Relaxed structures: Mn2O3

In Mn2O3, every O atom was replaced by S or Se. Each began in the structure of Mn2O3, and the atoms and the lattice relaxed within its symmetry.

Mn2O3 (R-3), spin-polarized, unstable to distortion according to a learned potential, relaxed in PBEsol (VASP):
{"group": "R-3", "cell": {"a": 4.783, "c": 13.597}, "sites": [["Mn", "6c", 0, 0, 0.154], ["Mn", "6c", 0, 0, 0.346], ["O", "18f", 0.0001, 0.686, 0.75]]}
